La4CoIn (F-43m)

The starting structure is that of Tm4PtCd (F-43m), with Pt replaced by Co, Cd replaced by In, and Tm replaced by La.

VASP relaxed the atoms and the lattice in PBE, with PBE PAW potentials (Co, In_d, La), a 520 eV cutoff, Gaussian smearing of 0.1 eV and 3×3×3 k-points along the computed cell's own vectors. The spins are collinear and spin–orbit coupling is left out, so no moment has an orbital part. An atom's moment is the part within a sphere round it, so the atoms' moments needn't add up to the cell's.

Computing times, on virtual CPUs of a shared server
Method | k-points | Work | Runs | Total CPU time
PBE (VASP) | 3×3×3 | 1 cell of 24 atoms, relaxed | 4 | 6.4 h
A total includes any relaxation, mostly from another method's geometry, and further runs for band edges, spin states, other properties or references, whose cells and meshes can differ.

The PBE formation energy is against the pure elements, each relaxed by the same method, and has no fitted corrections. In a test on known compounds, such values lay typically 0.05 eV per atom from measured enthalpies, and over 0.18 in one case of ten. It doesn't show whether the crystal is stable against other compounds.

Net spin moment of the 24-atom cell: PBE gives 0.00 μB
Formation energy: PBE gives −0.258 eV/atom
Volume: PBE gives 29.52 Å³ per atom

In PBE the state given has no atom with a moment of 0.1 μB or more, and no gap or one of under 0.1 eV. Its spins started with sizes of 2.5 μB on Co. The crystal was first relaxed from a start with parallel spins, and two other patterns of signs were then tried at that geometry. Both ended with much the same moments as the first. An order that wasn't tried may lie lower. The relaxation kept the symmetry of the atoms and their starting spins. Any distortions of under 0.02 Å were then averaged out.

The crystal is cubic, F-43m (No. 216), with a = 14.152 Å. These and the sites are of the conventional cell, and the computed one has 24 atoms.

Element | Site | Position | Spin moment in PBE (μB)
Co | 16e | 0.1398, 0.1398, 0.6398 | 0.00
In | 16e | 0.0799, 0.0799, 0.0799 | 0.00
La | 16e | 0.1539, 0.1539, 0.8461 | 0.00
La | 24f | 0, 0, 0.3091 | 0.00
La | 24g | 0.0592, 1/4, 1/4 | 0.00